Relaxed structures: Na2ScSbSe4

In Na2ScSbSe4, one Sb atom in 4 was replaced by Ge or Sn. All runs used one cell of 32 atoms, in which the atoms and the lattice relaxed.

Na2ScSbSe4 (P2/m), relaxed in HSE06:
{"group": "P2/m", "cell": {"a": 7.027, "b": 4.014, "c": 7.315, "beta": 108.36}, "sites": [["Na", "1a", 0, 0, 0], ["Na", "1e", 0.5, 0.5, 0], ["Sb", "1g", 0.5, 0, 0.5], ["Sc", "1f", 0, 0.5, 0.5], ["Se", "2m", 0.2298, 0, 0.7187], ["Se", "2n", 0.2452, 0.5, 0.2744]]}

Ge substituting for Sb in Na2ScSbSe4 (P2/m), 1 in 4, relaxed in r2SCAN:
{"group": "C2/m", "cell": {"a": 13.979, "b": 15.939, "c": 8.365, "beta": 124.3}, "sites": [["Ge", "2c", 0, 0, 0.5], ["Na", "2a", 0, 0, 0], ["Na", "2b", 0, 0.5, 0], ["Na", "4g", 0, 0.2465, 0], ["Na", "8j", 0.2498, 0.3756, 0.0015], ["Sb", "2d", 0, 0.5, 0.5], ["Sb", "4h", 0, 0.2466, 0.5], ["Sc", "8j", 0.2492, 0.124, 0.5015], ["Se", "4i", 0.2377, 0, 0.7151], ["Se", "4i", 0.2454, 0.5, 0.7213], ["Se", "8j", 0.013, 0.1213, 0.2772], ["Se", "8j", 0.0146, 0.3743, 0.2711], ["Se", "8j", 0.2449, 0.2508, 0.7205]]}

Ge substituting for Sb in Na2ScSbSe4 (P2/m), 1 in 4, relaxed in PBEsol:
{"group": "C2/m", "cell": {"a": 13.868, "b": 15.79, "c": 8.328, "beta": 124.22}, "sites": [["Ge", "2c", 0, 0, 0.5], ["Na", "2a", 0, 0, 0], ["Na", "2b", 0, 0.5, 0], ["Na", "4g", 0, 0.2457, 0], ["Na", "8j", 0.2497, 0.3755, 0.0017], ["Sb", "2d", 0, 0.5, 0.5], ["Sb", "4h", 0, 0.247, 0.5], ["Sc", "8j", 0.249, 0.1239, 0.5014], ["Se", "4i", 0.2368, 0, 0.7135], ["Se", "4i", 0.2452, 0.5, 0.72], ["Se", "8j", 0.0135, 0.1207, 0.2787], ["Se", "8j", 0.0152, 0.3741, 0.2721], ["Se", "8j", 0.2447, 0.251, 0.7192]]}

Sn substituting for Sb in Na2ScSbSe4 (P2/m), 1 in 4, spin-polarized, relaxed in r2SCAN:
{"group": "C2/m", "cell": {"a": 14.073, "b": 16.042, "c": 8.38, "beta": 124.46}, "sites": [["Na", "2a", 0, 0, 0], ["Na", "2b", 0, 0.5, 0], ["Na", "4g", 0, 0.2494, 0], ["Na", "8j", 0.2499, 0.3752, 0.0006], ["Sb", "2d", 0, 0.5, 0.5], ["Sb", "4h", 0, 0.2488, 0.5], ["Sc", "8j", 0.25, 0.3752, 0.5005], ["Se", "4i", 0.2444, 0, 0.7191], ["Se", "4i", 0.2452, 0.5, 0.7216], ["Se", "8j", 0.0138, 0.1245, 0.2721], ["Se", "8j", 0.0143, 0.3744, 0.2724], ["Se", "8j", 0.2448, 0.2503, 0.7204], ["Sn", "2c", 0, 0, 0.5]]}

Sn substituting for Sb in Na2ScSbSe4 (P2/m), 1 in 4, spin-polarized, relaxed in PBEsol:
{"group": "C2/m", "cell": {"a": 13.967, "b": 15.885, "c": 8.347, "beta": 124.39}, "sites": [["Na", "2a", 0, 0, 0], ["Na", "2b", 0, 0.5, 0], ["Na", "4g", 0, 0.2496, 0], ["Na", "8j", 0.25, 0.1248, 0.9991], ["Sb", "2d", 0, 0.5, 0.5], ["Sb", "4h", 0, 0.2487, 0.5], ["Sc", "8j", 0.2499, 0.1248, 0.4992], ["Se", "4i", 0.2446, 0, 0.718], ["Se", "4i", 0.245, 0.5, 0.7205], ["Se", "8j", 0.0146, 0.1246, 0.2726], ["Se", "8j", 0.0148, 0.3742, 0.2737], ["Se", "8j", 0.2444, 0.2503, 0.719], ["Sn", "2c", 0, 0, 0.5]]}
